Relaxed structures: Ti3Nb2Al2C3

One point defect at a time was put into Ti3Nb2Al2C3: Al vacancy; Nb-on-Al antisite; Ti-on-Nb antisite. The perfect cell has 40 atoms. Its lattice was held, and the atoms relaxed.

Ti3Nb2Al2C3 (R-3m), relaxed in r2SCAN+D3(BJ)-ATM:
{"group": "R-3m", "cell": {"a": 3.072, "c": 48.83}, "sites": [["Al", "6c", 0, 0, 0.4029], ["C", "3a", 0, 0, 0], ["C", "6c", 0, 0, 0.1406], ["Nb", "6c", 0, 0, 0.2175], ["Ti", "3b", 0, 0, 0.5], ["Ti", "6c", 0, 0, 0.3099]]}

A neutral Al vacancy in Ti3Nb2Al2C3 (R-3m), 40-atom cell, relaxed in r2SCAN:
{"group": "R3m", "cell": {"a": 6.162, "c": 48.961}, "sites": [["Al", "3a", 0, 0, 0.5971], ["Al", "9b", 0.1671, 0.3341, 0.9305], ["Al", "9b", 0.1714, 0.3429, 0.7366], ["C", "3a", 0, 0, 0.0001], ["C", "3a", 0, 0, 0.139], ["C", "3a", 0, 0, 0.859], ["C", "9b", 0.0005, 0.5002, 0.0011], ["C", "9b", 0.1669, 0.3338, 0.1925], ["C", "9b", 0.1677, 0.3354, 0.4737], ["Nb", "3a", 0, 0, 0.2169], ["Nb", "3a", 0, 0, 0.782], ["Nb", "9b", 0.1667, 0.3334, 0.5505], ["Nb", "9b", 0.1693, 0.3386, 0.1156], ["Ti", "3a", 0, 0, 0.3108], ["Ti", "3a", 0, 0, 0.4997], ["Ti", "3a", 0, 0, 0.6908], ["Ti", "9b", 0.0019, 0.5009, 0.4995], ["Ti", "9b", 0.0021, 0.5011, 0.3103], ["Ti", "9b", 0.0087, 0.5043, 0.6901]]}

A neutral Al vacancy in Ti3Nb2Al2C3 (R-3m), 40-atom cell, relaxed in PBEsol:
{"group": "R3m", "cell": {"a": 6.125, "c": 48.639}, "sites": [["Al", "3a", 0, 0, 0.4029], ["Al", "9b", 0.0004, 0.5002, 0.4028], ["Al", "9b", 0.0058, 0.5029, 0.5968], ["C", "3a", 0, 0, 0.141], ["C", "3a", 0, 0, 0.8608], ["C", "3a", 0, 0, 0.9998], ["C", "9b", 0.0004, 0.5002, 0.141], ["C", "9b", 0.0016, 0.5008, 0.8596], ["C", "9b", 0.1668, 0.3337, 0.3323], ["Nb", "3a", 0, 0, 0.2178], ["Nb", "3a", 0, 0, 0.7832], ["Nb", "9b", 0, 0.5, 0.7829], ["Nb", "9b", 0.0047, 0.5023, 0.2177], ["Ti", "3a", 0, 0, 0.3093], ["Ti", "3a", 0, 0, 0.5003], ["Ti", "3a", 0, 0, 0.6892], ["Ti", "9b", 0.1674, 0.3347, 0.8338], ["Ti", "9b", 0.1674, 0.3349, 0.0229], ["Ti", "9b", 0.1699, 0.3399, 0.6431]]}

A neutral Al vacancy in Ti3Nb2Al2C3 (R-3m), 40-atom cell, relaxed in r2SCAN+D3(BJ)-ATM:
{"group": "R3m", "cell": {"a": 6.143, "c": 48.83}, "sites": [["Al", "3a", 0, 0, 0.5971], ["Al", "9b", 0.1671, 0.3341, 0.9306], ["Al", "9b", 0.1713, 0.3426, 0.7365], ["C", "3a", 0, 0, 0.0001], ["C", "3a", 0, 0, 0.139], ["C", "3a", 0, 0, 0.859], ["C", "9b", 0.0005, 0.5002, 0.0011], ["C", "9b", 0.1669, 0.3338, 0.1925], ["C", "9b", 0.1677, 0.3353, 0.4737], ["Nb", "3a", 0, 0, 0.217], ["Nb", "3a", 0, 0, 0.7819], ["Nb", "9b", 0.1667, 0.3334, 0.5506], ["Nb", "9b", 0.1694, 0.3387, 0.1155], ["Ti", "3a", 0, 0, 0.3108], ["Ti", "3a", 0, 0, 0.4997], ["Ti", "3a", 0, 0, 0.6909], ["Ti", "9b", 0.0017, 0.5009, 0.4995], ["Ti", "9b", 0.002, 0.501, 0.3103], ["Ti", "9b", 0.0083, 0.5041, 0.6902]]}

A neutral Nb-on-Al antisite in Ti3Nb2Al2C3 (R-3m), 40-atom cell, relaxed in r2SCAN:
{"group": "R3m", "cell": {"a": 6.162, "c": 48.961}, "sites": [["Al", "3a", 0, 0, 0.5968], ["Al", "9b", 0.1669, 0.3338, 0.9302], ["Al", "9b", 0.172, 0.344, 0.7362], ["C", "3a", 0, 0, 0.1416], ["C", "3a", 0, 0, 0.8597], ["C", "3a", 0, 0, 0.9991], ["C", "9b", 0.1667, 0.3334, 0.193], ["C", "9b", 0.1671, 0.3341, 0.3327], ["C", "9b", 0.1677, 0.3354, 0.4744], ["Nb", "3a", 0, 0, 0.2176], ["Nb", "3a", 0, 0, 0.4043], ["Nb", "3a", 0, 0, 0.7824], ["Nb", "9b", 0.0009, 0.5004, 0.7832], ["Nb", "9b", 0.1667, 0.3334, 0.5509], ["Ti", "3a", 0, 0, 0.3092], ["Ti", "3a", 0, 0, 0.5004], ["Ti", "3a", 0, 0, 0.6904], ["Ti", "9b", 0.001, 0.5005, 0.5004], ["Ti", "9b", 0.0017, 0.5009, 0.3094], ["Ti", "9b", 0.1671, 0.3341, 0.0225]]}

A neutral Nb-on-Al antisite in Ti3Nb2Al2C3 (R-3m), 40-atom cell, relaxed in PBEsol:
{"group": "R3m", "cell": {"a": 6.125, "c": 48.639}, "sites": [["Al", "3a", 0, 0, 0.4031], ["Al", "9b", 0.0004, 0.5002, 0.4031], ["Al", "9b", 0.0079, 0.504, 0.5971], ["C", "3a", 0, 0, 0.0008], ["C", "3a", 0, 0, 0.1405], ["C", "3a", 0, 0, 0.8585], ["C", "9b", 0.0001, 0.5, 0.1405], ["C", "9b", 0.0006, 0.5003, 0.0005], ["C", "9b", 0.0019, 0.501, 0.8589], ["Nb", "3a", 0, 0, 0.2174], ["Nb", "3a", 0, 0, 0.5958], ["Nb", "3a", 0, 0, 0.7826], ["Nb", "9b", 0, 0.5, 0.7826], ["Nb", "9b", 0.1669, 0.3339, 0.5502], ["Ti", "3a", 0, 0, 0.3096], ["Ti", "3a", 0, 0, 0.4998], ["Ti", "3a", 0, 0, 0.6907], ["Ti", "9b", 0.0005, 0.5003, 0.3107], ["Ti", "9b", 0.1671, 0.3342, 0.8331], ["Ti", "9b", 0.1674, 0.3349, 0.0237]]}

A neutral Nb-on-Al antisite in Ti3Nb2Al2C3 (R-3m), 40-atom cell, relaxed in r2SCAN+D3(BJ)-ATM:
{"group": "R3m", "cell": {"a": 6.143, "c": 48.83}, "sites": [["Al", "3a", 0, 0, 0.5969], ["Al", "9b", 0.1669, 0.3338, 0.9303], ["Al", "9b", 0.172, 0.344, 0.7362], ["C", "3a", 0, 0, 0.1416], ["C", "3a", 0, 0, 0.8597], ["C", "3a", 0, 0, 0.9991], ["C", "9b", 0.1667, 0.3334, 0.193], ["C", "9b", 0.1671, 0.3342, 0.3327], ["C", "9b", 0.1677, 0.3354, 0.4744], ["Nb", "3a", 0, 0, 0.2177], ["Nb", "3a", 0, 0, 0.4042], ["Nb", "3a", 0, 0, 0.7822], ["Nb", "9b", 0.001, 0.5005, 0.7831], ["Nb", "9b", 0.1667, 0.3334, 0.551], ["Ti", "3a", 0, 0, 0.3091], ["Ti", "3a", 0, 0, 0.5004], ["Ti", "3a", 0, 0, 0.6905], ["Ti", "9b", 0.001, 0.5005, 0.5004], ["Ti", "9b", 0.0018, 0.5009, 0.3094], ["Ti", "9b", 0.167, 0.3339, 0.0226]]}

A neutral Ti-on-Nb antisite in Ti3Nb2Al2C3 (R-3m), 40-atom cell, relaxed in r2SCAN:
{"group": "R3m", "cell": {"a": 6.162, "c": 48.961}, "sites": [["Al", "3a", 0, 0, 0.0967], ["Al", "3a", 0, 0, 0.903], ["Al", "9b", 0.1668, 0.3335, 0.2364], ["Al", "9b", 0.168, 0.3359, 0.43], ["C", "3a", 0, 0, 0.3594], ["C", "3a", 0, 0, 0.4999], ["C", "3a", 0, 0, 0.6406], ["C", "9b", 0.0019, 0.5009, 0.3599], ["C", "9b", 0.1667, 0.3335, 0.9743], ["C", "9b", 0.1668, 0.3336, 0.8332], ["Nb", "3a", 0, 0, 0.2827], ["Nb", "9b", 0.0007, 0.5004, 0.7172], ["Nb", "9b", 0.1668, 0.3336, 0.6162], ["Ti", "3a", 0, 0, 0.19], ["Ti", "3a", 0, 0, 0.7162], ["Ti", "3a", 0, 0, 0.81], ["Ti", "3a", 0, 0, 0.9998], ["Ti", "9b", 0.0001, 0.5001, 0.19], ["Ti", "9b", 0.0003, 0.5001, 0.8099], ["Ti", "9b", 0.0008, 0.5004, 0.0002]]}

A neutral Ti-on-Nb antisite in Ti3Nb2Al2C3 (R-3m), 40-atom cell, relaxed in PBEsol:
{"group": "R3m", "cell": {"a": 6.125, "c": 48.639}, "sites": [["Al", "3a", 0, 0, 0.097], ["Al", "3a", 0, 0, 0.9033], ["Al", "9b", 0.0002, 0.5001, 0.097], ["Al", "9b", 0.0023, 0.5011, 0.9033], ["C", "3a", 0, 0, 0.3593], ["C", "3a", 0, 0, 0.5001], ["C", "3a", 0, 0, 0.6407], ["C", "9b", 0.0002, 0.5001, 0.359], ["C", "9b", 0.0003, 0.5001, 0.5001], ["C", "9b", 0.1677, 0.3353, 0.9736], ["Nb", "3a", 0, 0, 0.7171], ["Nb", "9b", 0.0003, 0.5001, 0.717], ["Nb", "9b", 0.167, 0.334, 0.6162], ["Ti", "3a", 0, 0, 0.0001], ["Ti", "3a", 0, 0, 0.1899], ["Ti", "3a", 0, 0, 0.2839], ["Ti", "3a", 0, 0, 0.8101], ["Ti", "9b", 0.1667, 0.3335, 0.1434], ["Ti", "9b", 0.1668, 0.3336, 0.5234], ["Ti", "9b", 0.167, 0.334, 0.3332]]}

A neutral Ti-on-Nb antisite in Ti3Nb2Al2C3 (R-3m), 40-atom cell, relaxed in r2SCAN+D3(BJ)-ATM:
{"group": "R3m", "cell": {"a": 6.143, "c": 48.83}, "sites": [["Al", "3a", 0, 0, 0.0967], ["Al", "3a", 0, 0, 0.9029], ["Al", "9b", 0.1668, 0.3335, 0.2363], ["Al", "9b", 0.1681, 0.3361, 0.4301], ["C", "3a", 0, 0, 0.3594], ["C", "3a", 0, 0, 0.4999], ["C", "3a", 0, 0, 0.6406], ["C", "9b", 0.0019, 0.501, 0.3599], ["C", "9b", 0.1667, 0.3335, 0.9743], ["C", "9b", 0.1668, 0.3336, 0.8332], ["Nb", "3a", 0, 0, 0.2826], ["Nb", "9b", 0.0007, 0.5003, 0.7173], ["Nb", "9b", 0.1668, 0.3336, 0.6161], ["Ti", "3a", 0, 0, 0.1901], ["Ti", "3a", 0, 0, 0.7163], ["Ti", "3a", 0, 0, 0.8099], ["Ti", "3a", 0, 0, 0.9998], ["Ti", "9b", 0.0001, 0.5001, 0.19], ["Ti", "9b", 0.0003, 0.5001, 0.8098], ["Ti", "9b", 0.0008, 0.5004, 0.0002]]}
